BeAg2SiTe3S (P1)

This crystal was modelled from BeAg2SnS4 (I-4) by replacing 75% of the S by Te in an ordered pattern, then replacing Sn by Si.

Method
VASP relaxed the cell in HSE06, with PBE PAW potentials (Be, Si, S, Ag, Te_GW), a 500 eV cutoff, Gaussian smearing of 0.02 eV, 25% exact exchange screened at 0.2 1/Å, and energies, forces and stresses corrected to twice the k-points along each axis by r2SCAN's change. A copy was also relaxed with r2SCAN (VASP).

Computing times, on virtual CPUs of a shared Intel Xeon server
Method | k-points | One run
HSE06 (VASP) | 2×2×2 | 7.2 min on 1 CPU
r2SCAN (VASP) | 5×5×6 | 7 min on 2 CPUs
rSCAN (VASP) | 5×5×6 | 3.4 min on 8 CPUs
r2SCANh (VASP) | 3×3×4 | 4.2 min on 16 CPUs
One run is the wall time to compute the 8-atom cell from scratch, at fixed geometry with those k-points, plus any analysis of its bands, orbitals and charges, which differs between methods. Semilocal runs correct the energies, forces and stresses of HSE06 (VASP) for a coarse k-mesh, and a single run's time leaves them out.

Spin-orbit coupling is left out of the properties listed below, though the crystal holds Te. The formation energy's elemental references include the S8 molecule. Optical values are for the mean permittivity over polarisations, from direct transitions, broadened by 0.1 eV or more, and lack excitons, local fields and phonons. They have a k-mesh of their own (8×8×10), which can leave them a few per cent off. For HSE06 they come from its own bands, often on a coarser mesh. The onset of absorption is not the band gap. In tests on known crystals, it was typically 23% too low in PBEsol and 8% too low in r2SCAN, but 9% too high with the hybrid HSE06. The HSE06 k-mesh is coarse, which can put its gap about 0.1 eV off.

Structure
The crystal is triclinic (P1). Its primitive cell in JSON:
{"lattice_angstrom": [[-3.1112, 3.1263, 5.5253], [3.0968, -2.9036, 5.4016], [3.1144, 2.9071, -5.4091]], "species": ["Be", "Te", "Te", "Te", "S", "Ag", "Ag", "Si"], "fractional": [[0.5164, 0.5097, 0.0473], [0.4131, 0.8712, 0.0394], [0.1318, 0.1919, 0.5557], [0.8326, 0.3788, 0.9714], [0.6234, 0.5691, 0.4428], [0.9746, 0.9621, 0.956], [0.2698, 0.7439, 0.4908], [0.7382, 0.2733, 0.4967]]}

Properties
Method | Band gap (eV) | Formation energy (eV/atom) | Volume per atom (Å³) | Onset of strong absorption (10 per μm), in eV
HSE06 | 2.10 | −0.334 | 25.58 | 2.81
r2SCAN | 1.51 | −0.293 | 25.60 | 2.24

In HSE06 the gap is direct; the valence edge is mainly Te p. LDA in the program GPAW disagrees on the band gap, giving 0.97 eV.

Stability
At 0 K, the machine-learned potential MACE-MPA-0 finds no imaginary vibration in a supercell of 64 atoms.